Relaxed structures: La2Pd4ZnAl3

In La2Pd4ZnAl3, one La atom in 8 was replaced by Y or Ba. All runs used one cell of 40 atoms, in which the atoms and the lattice relaxed.

La2Pd4ZnAl3 (C222), relaxed in r2SCAN:
{"group": "C222", "cell": {"a": 6.048, "b": 6.503, "c": 10.005}, "sites": [["Al", "2d", 0, 0, 0.5], ["Al", "4k", 0.25, 0.25, 0.8814], ["La", "4k", 0.25, 0.25, 0.25], ["Pd", "2a", 0, 0, 0], ["Pd", "2b", 0, 0.5, 0], ["Pd", "4k", 0.25, 0.25, 0.6296], ["Zn", "2c", 0, 0.5, 0.5]]}

La2Pd4ZnAl3 (C222), relaxed in PBEsol:
{"group": "C222", "cell": {"a": 6.01, "b": 6.358, "c": 10.036}, "sites": [["Al", "2d", 0, 0, 0.5], ["Al", "4k", 0.25, 0.25, 0.8792], ["La", "4k", 0.25, 0.25, 0.2496], ["Pd", "2a", 0, 0, 0], ["Pd", "2b", 0, 0.5, 0], ["Pd", "4k", 0.25, 0.25, 0.6308], ["Zn", "2c", 0, 0.5, 0.5]]}

Y substituting for La in La2Pd4ZnAl3 (C222), 1 in 8, relaxed in r2SCAN:
40
Lattice="-0.2605 8.8204 0 -8.822 0.2607 0 -4.2807 -4.2798 10.0368" pbc="T T T"
Pd -4.397 0.135 0.012
Pd -8.81 0.255 0.025
Pd -2.274 2.282 0.024
Pd -6.678 2.388 0.024
Pd -0.142 4.416 0.025
Pd -4.555 4.535 0.012
Pd -2.395 6.694 0.013
Pd -6.817 6.797 0.013
Al -2.178 0.093 1.219
Al -6.618 0.197 1.207
Al -2.334 4.474 1.207
Al -6.775 4.578 1.219
La -4.476 2.335 2.517
Y -8.887 2.466 2.471
La -4.606 6.746 2.488
La -9.017 6.876 2.525
Pd -2.182 0.1 3.708
Pd -6.627 0.2 3.7
Pd -2.325 4.471 3.7
Pd -6.771 4.571 3.708
Zn -2.168 -2.131 4.998
Al -4.412 0.105 5.007
Al -8.817 0.309 4.993
Zn -6.719 2.386 4.996
Zn -11.055 2.546 4.996
Al -8.957 4.622 4.993
Al -4.54 4.566 5.007
Zn -6.784 6.802 4.998
Pd -8.757 -1.944 6.275
Pd -4.476 2.335 6.279
Pd -4.346 -2.075 6.369
Pd -8.887 2.466 6.356
La -6.615 0.186 7.529
La -11.031 0.321 7.528
La -6.743 4.61 7.528
La -11.159 4.746 7.529
Al -8.757 -1.944 8.824
Al -4.476 2.335 8.823
Al -4.346 -2.075 8.89
Al -8.887 2.466 8.854

Y substituting for La in La2Pd4ZnAl3 (C222), 1 in 8, relaxed in PBEsol:
40
Lattice="-0.1244 8.6374 0 -8.6471 0.1243 0 -4.2614 -4.2565 10.1886" pbc="T T T"
Pd -4.329 0.087 0.018
Pd -6.505 2.243 0.011
Pd -2.204 2.2 0.011
Pd -0.072 4.33 0.014
Pd -4.38 4.356 0.018
Pd -2.23 6.504 0.018
Pd -6.604 6.576 0.018
Pd -8.762 8.75 0.014
Al -2.143 0.049 1.248
Al -6.566 4.394 1.248
Al -6.499 0.106 1.272
Al -2.211 4.337 1.272
Y -8.678 2.284 2.498
La -4.417 6.54 2.527
La -4.355 2.221 2.575
La -8.74 6.602 2.585
Pd -6.506 0.114 3.746
Pd -2.14 0.059 3.722
Pd -2.203 4.329 3.746
Pd -6.569 4.384 3.722
Al -4.318 0.03 5.078
Al -8.655 0.186 5.077
Zn -10.785 2.31 5.084
Zn -6.571 2.257 5.084
Al -8.702 4.381 5.077
Al -4.391 4.413 5.078
Zn -2.29 6.518 5.071
Zn -6.543 6.562 5.071
Pd -8.616 -2.035 6.378
Pd -4.355 2.221 6.381
Pd -4.292 -2.097 6.493
Pd -8.678 2.284 6.526
La -6.488 0.089 7.626
La -10.808 0.153 7.639
La -6.549 4.415 7.639
La -10.869 4.478 7.626
Al -8.616 -2.035 8.904
Al -4.355 2.221 8.903
Al -4.292 -2.097 8.99
Al -8.678 2.284 9.008

Y substituting for La in La2Pd4ZnAl3 (C222), 1 in 8, relaxed in HSE06 (doubtful: it relaxed to a cell whose proportions differ from the given one's by over 8%):
40
Lattice="-0.7153 9.0992 0 -9.0983 0.7157 0 -4.1915 -4.1918 9.5331" pbc="T T T"
Pd -9.081 0.727 0.067
Pd -2.44 2.471 0.074
Pd -7.016 2.794 0.074
Pd -9.474 5.254 0.067
Al -2.237 0.214 1.138
Al -6.777 0.49 1.061
Al -2.679 4.776 1.061
Al -7.219 5.051 1.138
La -4.728 2.633 2.379
Y -9.277 2.991 2.394
La -5.086 7.182 2.351
La -9.635 7.54 2.378
Pd -2.218 0.233 3.597
Pd -6.799 0.515 3.553
Pd -2.657 4.751 3.553
Pd -7.238 5.032 3.597
Zn -2.106 -2.075 4.747
Al -9.063 0.723 4.741
Zn -2.457 2.492 4.745
Zn -6.999 2.774 4.745
Al -9.492 5.258 4.741
Zn -7.349 7.341 4.747
Al -4.531 0.349 4.754
Al -4.925 4.916 4.754
Pd -8.919 -1.559 5.939
Pd -9.277 2.99 5.871
Pd -4.37 -1.917 5.99
Pd -4.728 2.633 5.951
La -6.8 0.511 7.156
La -11.383 0.877 7.15
La -7.172 5.104 7.15
La -11.754 5.47 7.156
Al -9.277 2.991 8.356
Al -4.37 -1.917 8.509
Al -8.919 -1.559 8.462
Al -4.728 2.633 8.465
Pd -9.158 0.745 9.513
Pd -7.033 2.871 9.512
Pd -11.521 3.11 9.512
Pd -9.396 5.236 9.513

Ba substituting for La in La2Pd4ZnAl3 (C222), 1 in 8, relaxed in r2SCAN:
40
Lattice="-0.2118 8.8866 0 -8.8866 0.2119 0 -4.3374 -4.3373 10.0679" pbc="T T T"
Al -2.249 0.021 1.173
Al -6.643 0.139 1.176
Al -2.349 4.516 1.176
Al -6.744 4.635 1.173
La -4.496 2.328 2.502
Ba -8.94 2.434 2.527
La -4.602 6.771 2.528
La -9.045 6.877 2.496
Pd -2.266 0.009 3.728
Pd -6.662 0.147 3.739
Pd -2.331 4.509 3.739
Pd -6.727 4.646 3.728
Al -4.457 0.123 5.046
Al -4.536 4.532 5.046
Zn -6.642 -2.054 5.061
Zn -11.025 -1.965 5.061
Al -8.912 0.157 5.068
Zn -2.307 2.256 5.058
Zn -6.686 2.399 5.058
Al -8.967 4.71 5.068
Pd -4.39 -2.116 6.309
Pd -8.94 2.434 6.313
Pd -8.834 -2.01 6.414
Pd -4.496 2.328 6.376
La -6.677 0.169 7.553
La -11.118 0.268 7.558
La -6.761 4.599 7.558
La -11.202 4.698 7.553
Al -4.39 -2.116 8.835
Al -8.94 2.434 8.844
Al -8.834 -2.01 8.908
Al -4.496 2.328 8.885
Pd -6.61 -2.067 10.048
Pd -11.057 -1.952 10.048
Pd -4.443 0.109 10.046
Pd -8.886 0.224 10.049
Pd -6.724 2.375 10.043
Pd -11.155 2.492 10.043
Pd -4.55 4.546 10.046
Pd -8.993 4.643 10.049

Ba substituting for La in La2Pd4ZnAl3 (C222), 1 in 8, relaxed in PBEsol:
40
Lattice="-0.1663 8.7462 0 -8.7467 0.1663 0 -4.2902 -4.29 10.116" pbc="T T T"
Al -2.209 0.017 1.216
Al -6.539 0.106 1.199
Al -2.291 4.433 1.199
Al -6.621 4.523 1.216
La -4.415 2.27 2.513
Ba -8.788 2.353 2.546
La -4.498 6.643 2.547
La -8.871 6.726 2.508
Pd -2.224 0.005 3.742
Pd -6.548 0.107 3.731
Pd -2.282 4.433 3.731
Pd -6.606 4.535 3.742
Zn -6.55 -2.052 5.084
Zn -10.86 -1.989 5.084
Al -8.757 0.118 5.084
Al -4.386 0.104 5.072
Zn -2.261 2.223 5.077
Zn -6.569 2.317 5.077
Al -4.444 4.435 5.072
Al -8.82 4.588 5.084
Pd -4.332 -2.103 6.349
Pd -4.415 2.27 6.429
Pd -8.788 2.353 6.352
Pd -8.705 -2.02 6.455
La -6.569 0.134 7.591
La -10.938 0.214 7.586
La -6.638 4.492 7.586
La -11.008 4.572 7.591
Al -4.332 -2.103 8.852
Al -8.705 -2.02 8.93
Al -4.415 2.27 8.915
Al -8.788 2.353 8.854
Pd -6.513 -2.069 10.097
Pd -10.897 -1.972 10.097
Pd -4.369 0.081 10.095
Pd -8.753 0.184 10.098
Pd -6.615 2.314 10.095
Pd -10.962 2.391 10.095
Pd -8.824 4.522 10.098
Pd -4.461 4.458 10.095

Ba substituting for La in La2Pd4ZnAl3 (C222), 1 in 8, relaxed in HSE06 (doubtful: it relaxed to a cell whose proportions differ from the given one's by over 8%):
40
Lattice="-0.5627 9.072 0 -9.0673 0.5629 0 -4.2523 -4.2546 9.7413" pbc="T T T"
Pd -4.564 0.292 -0.001
Pd -4.785 4.806 -0.001
Al -2.298 0.101 1.076
Al -6.8 0.426 1.135
Al -2.548 4.673 1.135
Al -7.051 4.998 1.076
La -4.674 2.549 2.424
Ba -9.208 2.831 2.426
La -4.956 7.085 2.442
La -9.489 7.367 2.418
Pd -2.338 0.071 3.609
Pd -7.01 5.028 3.609
Pd -6.829 0.443 3.68
Pd -2.519 4.656 3.68
Zn -6.682 -1.829 4.891
Al -4.552 0.294 4.883
Al -9.137 0.524 4.908
Zn -2.421 2.346 4.898
Zn -6.928 2.753 4.898
Al -4.797 4.805 4.883
Al -9.279 5.137 4.908
Zn -11.734 7.491 4.891
Pd -4.393 -1.987 6.068
Pd -4.674 2.549 6.113
Pd -9.208 2.831 6.12
Pd -8.927 -1.705 6.153
La -6.826 0.439 7.302
La -11.353 0.694 7.323
La -7.063 4.968 7.323
La -11.59 5.223 7.302
Al -4.393 -1.987 8.58
Al -8.927 -1.705 8.63
Al -4.674 2.549 8.599
Al -9.208 2.831 8.638
Pd -6.668 -1.845 9.709
Pd -11.185 -1.565 9.709
Pd -4.54 0.297 9.707
Pd -6.923 2.65 9.729
Pd -11.493 3.012 9.729
Pd -4.809 4.802 9.707
